Relaxed structures: In2Te3

In In2Te3, every Te atom was replaced by S or Se. Each began in the structure of In2Te3, and the atoms and the lattice relaxed within its symmetry.

In2S3 (R-3m), relaxed in optB88-vdW (SIESTA):
{"group": "R-3m", "cell": {"a": 3.882, "c": 26.77}, "sites": [["In", "6c", 0, 0, 0.4009], ["S", "3a", 0, 0, 0], ["S", "6c", 0, 0, 0.2188]]}

In2Se3 (R-3m), unstable to distortion according to a learned potential, relaxed in optB88-vdW (SIESTA):
{"group": "R-3m", "cell": {"a": 4.062, "c": 28.05}, "sites": [["In", "6c", 0, 0, 0.4006], ["Se", "3a", 0, 0, 0], ["Se", "6c", 0, 0, 0.2174]]}
